Relaxed structures: Li2CaI4

Films of Li2CaI4 with (110) faces were cut to different thicknesses. Each has the bulk's composition, and bare surfaces. Indices refer to the conventional cell of the ordered crystal (C2/m). The in-plane lattice was held at the bulk's, and all atoms relaxed.

Li2CaI4 (C2/m), relaxed in PBEsol:
{"group": "C2/m", "cell": {"a": 14.576, "b": 4.544, "c": 7.657, "beta": 103.75}, "sites": [["Ca", "2a", 0, 0, 0], ["I", "4i", 0.1249, 0.5, 0.91], ["I", "4i", 0.1268, 0, 0.394], ["Li", "4i", 0.1801, 0.5, 0.5953]]}

Li2CaI4 (C2/m), relaxed in r2SCAN:
{"group": "C2/m", "cell": {"a": 14.849, "b": 4.608, "c": 7.771, "beta": 103.33}, "sites": [["Ca", "2a", 0, 0, 0], ["I", "4i", 0.1217, 0.5, 0.901], ["I", "4i", 0.129, 0, 0.3892], ["Li", "4i", 0.1778, 0.5, 0.5895]]}

The (110) surface of Li2CaI4 (C2/m), 4.3 Å film, relaxed in HSE06:
7
Lattice="7.7721 0.0033 0 -1.6997 7.651 0 0 0 16.244" pbc="T T F"
I 6.748 1 6.582
I 3.613 4.503 7.4
Li 1.01 2.38 8.006
Ca 6.072 6.223 8.122
Li 5.061 2.412 8.238
I 2.458 0.289 8.844
I -0.677 3.792 9.662

The (110) surface of Li2CaI4 (C2/m), 4.3 Å film, relaxed in PBEsol:
7
Lattice="7.665 -0.0165 0 -1.6957 7.4358 0 0 0 16.244" pbc="T T F"
I 6.696 0.983 6.582
I 3.459 4.371 7.459
Li 1.119 2.442 7.982
Ca 5.972 6.029 8.122
Li 4.856 2.197 8.262
I 2.516 0.268 8.785
I -0.721 3.656 9.662

The (110) surface of Li2CaI4 (C2/m), 4.3 Å film, relaxed in r2SCAN:
7
Lattice="7.7684 -0.0076 0 -1.7096 7.5838 0 0 0 16.244" pbc="T T F"
I 6.767 0.992 6.573
I 3.54 4.451 7.441
Li 1.109 2.464 7.989
Ca 6.06 6.158 8.122
Li 4.952 2.276 8.255
I 2.522 0.288 8.803
I -0.706 3.748 9.671

The (110) surface of Li2CaI4 (C2/m), 8.6 Å film, relaxed in HSE06:
14
Lattice="7.7721 0.0033 0 -1.6997 7.651 0 0 0 20.5671" pbc="T T F"
I 6.733 0.71 6.213
Li 4.506 1.723 7.154
I 3.717 4.303 7.35
Ca 5.897 6.35 8.247
I 2.581 0.367 8.679
Li 2.296 3.135 9.367
I -0.373 3.904 9.568
I 4.744 7.108 10.999
Li 3.775 0.225 11.201
I 3.489 2.994 11.888
Ca 6.246 4.665 12.32
I 0.654 6.709 13.217
Li 1.565 1.637 13.413
I 7.109 2.654 14.354

The (110) surface of Li2CaI4 (C2/m), 8.6 Å film, relaxed in PBEsol:
14
Lattice="7.665 -0.0165 0 -1.6957 7.4358 0 0 0 20.5671" pbc="T T F"
I 6.755 0.773 6.287
Li 4.549 1.747 7.311
I 3.578 4.265 7.387
Ca 5.822 6.169 8.281
I 2.622 0.281 8.713
Li 2.182 3.012 9.348
I -0.497 3.67 9.55
I 4.779 7.015 11.017
Li 3.796 0.236 11.219
I 3.356 2.968 11.854
Ca 6.125 4.499 12.286
I 0.705 6.419 13.18
Li 1.43 1.502 13.256
I 6.889 2.458 14.28

The (110) surface of Li2CaI4 (C2/m), 8.6 Å film, relaxed in r2SCAN:
14
Lattice="7.7684 -0.0076 0 -1.7096 7.5838 0 0 0 20.5671" pbc="T T F"
I 6.798 0.764 6.239
Li 4.533 1.733 7.171
I 3.672 4.309 7.35
Ca 5.906 6.288 8.246
I 2.626 0.312 8.679
Li 2.252 3.089 9.352
I -0.431 3.807 9.574
I 4.784 7.098 10.993
Li 3.811 0.233 11.215
I 3.437 3.009 11.888
Ca 6.215 4.61 12.321
I 0.682 6.596 13.217
Li 1.53 1.588 13.396
I 7.033 2.55 14.328

The (110) surface of Li2CaI4 (C2/m), 13.0 Å film, relaxed in HSE06:
21
Lattice="7.7721 0.0033 0 -1.6997 7.651 0 0 0 24.8903" pbc="T T F"
I 6.781 0.709 6.176
Li 4.554 1.727 7.11
I 3.708 4.288 7.32
Ca 5.93 6.302 8.183
I 2.607 0.344 8.575
Li 2.219 3.097 9.298
I -0.395 3.956 9.693
I 4.803 7.2 10.888
Li 3.849 0.242 11.033
I 3.542 2.953 11.785
Ca 6.071 4.792 12.445
I 0.828 6.627 13.105
Li 2.221 1.687 13.858
I -0.432 2.38 14.002
I 4.765 5.624 15.198
Li 2.151 6.483 15.593
I 3.463 1.585 16.315
Ca 6.213 3.282 16.708
I 0.662 5.292 17.57
Li 1.516 0.202 17.78
I 7.06 1.224 18.714

The (110) surface of Li2CaI4 (C2/m), 13.0 Å film, relaxed in PBEsol:
21
Lattice="7.665 -0.0165 0 -1.6957 7.4358 0 0 0 24.8903" pbc="T T F"
I 6.786 0.759 6.297
Li 4.552 1.71 7.273
I 3.566 4.217 7.384
Ca 5.839 6.093 8.246
I 2.623 0.245 8.645
Li 2.113 2.954 9.319
I -0.503 3.726 9.721
I 4.805 7.059 10.922
Li 3.853 0.25 11.081
I 3.426 2.928 11.793
Ca 5.975 4.639 12.445
I 0.86 6.366 13.097
Li 2.129 1.608 13.809
I 7.145 2.218 13.968
I 4.788 5.568 15.169
Li 2.173 6.34 15.571
I 3.358 1.613 16.246
Ca 6.112 3.184 16.644
I 0.72 5.077 17.506
Li 1.429 0.148 17.617
I 6.861 1.082 18.593

The (110) surface of Li2CaI4 (C2/m), 13.0 Å film, relaxed in r2SCAN:
21
Lattice="7.7684 -0.0076 0 -1.7096 7.5838 0 0 0 24.8903" pbc="T T F"
I 6.834 0.761 6.223
Li 4.575 1.732 7.159
I 3.658 4.285 7.334
Ca 5.936 6.227 8.184
I 2.644 0.282 8.59
Li 2.175 3.035 9.293
I -0.45 3.85 9.693
I 4.836 7.16 10.885
Li 3.889 0.251 11.053
I 3.504 2.964 11.796
Ca 6.061 4.74 12.445
I 0.851 6.523 13.095
Li 2.175 1.652 13.837
I -0.482 2.327 14.005
I 4.805 5.636 15.198
Li 2.18 6.452 15.597
I 3.42 1.621 16.3
Ca 6.187 3.252 16.707
I 0.697 5.201 17.556
Li 1.489 0.171 17.731
I 6.998 1.135 18.667

The (110) surface of Li2CaI4 (C2/m), 17.3 Å film, relaxed in HSE06:
28
Lattice="7.7721 0.0033 0 -1.6997 7.651 0 0 0 29.2135" pbc="T T F"
I 6.785 0.704 6.148
Li 4.55 1.726 7.066
I 3.701 4.287 7.294
Ca 5.932 6.296 8.156
I 2.618 0.331 8.537
Li 2.219 3.081 9.267
I -0.405 3.92 9.639
I 4.834 7.2 10.868
Li 3.882 0.253 10.981
I 3.519 2.945 11.767
Ca 6.082 4.745 12.396
I 0.834 6.609 13.011
Li 2.141 1.645 13.805
I -0.458 2.443 14.104
I 4.827 5.706 15.109
Li 2.229 6.504 15.409
I 3.536 1.54 16.202
Ca 6.06 3.406 16.817
I 0.85 5.203 17.447
Li 2.187 0.244 18.232
I 7.308 0.952 18.345
I 4.775 4.228 19.575
Li 2.15 5.068 19.946
I 3.451 0.167 20.677
Ca 6.21 1.856 21.058
I 0.669 3.861 21.919
Li -0.18 6.423 22.147
I 5.357 7.448 23.065

The (110) surface of Li2CaI4 (C2/m), 17.3 Å film, relaxed in PBEsol:
28
Lattice="7.665 -0.0165 0 -1.6957 7.4358 0 0 0 29.2135" pbc="T T F"
I 6.794 0.757 6.295
Li 4.569 1.728 7.274
I 3.566 4.228 7.401
Ca 5.845 6.104 8.258
I 2.645 0.239 8.631
Li 2.118 2.94 9.323
I -0.508 3.699 9.693
I 4.839 7.061 10.951
Li 3.885 0.256 11.061
I 3.398 2.908 11.814
Ca 5.98 4.58 12.427
I 0.864 6.336 13.03
Li 2.052 1.546 13.796
I 7.126 2.273 14.107
I 4.827 5.614 15.106
Li 2.236 6.358 15.418
I 3.425 1.567 16.184
Ca 5.973 3.307 16.786
I 0.891 4.995 17.4
Li 2.099 0.211 18.152
I 7.115 0.826 18.263
I 4.797 4.205 19.52
Li 2.17 4.964 19.891
I 3.34 0.229 20.582
Ca 6.109 1.783 20.955
I 0.722 3.676 21.813
Li -0.281 6.176 21.94
I 5.159 7.13 22.918

The (110) surface of Li2CaI4 (C2/m), 17.3 Å film, relaxed in r2SCAN:
28
Lattice="7.7684 -0.0076 0 -1.7096 7.5838 0 0 0 29.2135" pbc="T T F"
I 6.833 0.747 6.18
Li 4.571 1.733 7.095
I 3.662 4.287 7.305
Ca 5.937 6.233 8.161
I 2.652 0.28 8.54
Li 2.185 3.031 9.263
I -0.45 3.831 9.641
I 4.859 7.161 10.872
Li 3.91 0.256 10.995
I 3.487 2.948 11.776
Ca 6.07 4.692 12.399
I 0.851 6.507 13.005
Li 2.114 1.609 13.798
I -0.493 2.383 14.099
I 4.849 5.686 15.114
Li 2.242 6.459 15.415
I 3.505 1.562 16.208
Ca 6.055 3.369 16.814
I 0.869 5.121 17.438
Li 2.156 0.228 18.218
I 7.265 0.9 18.341
I 4.806 4.237 19.572
Li 2.171 5.038 19.95
I 3.414 0.205 20.674
Ca 6.188 1.828 21.053
I 0.694 3.782 21.909
Li -0.216 6.335 22.118
I 5.291 7.314 23.033
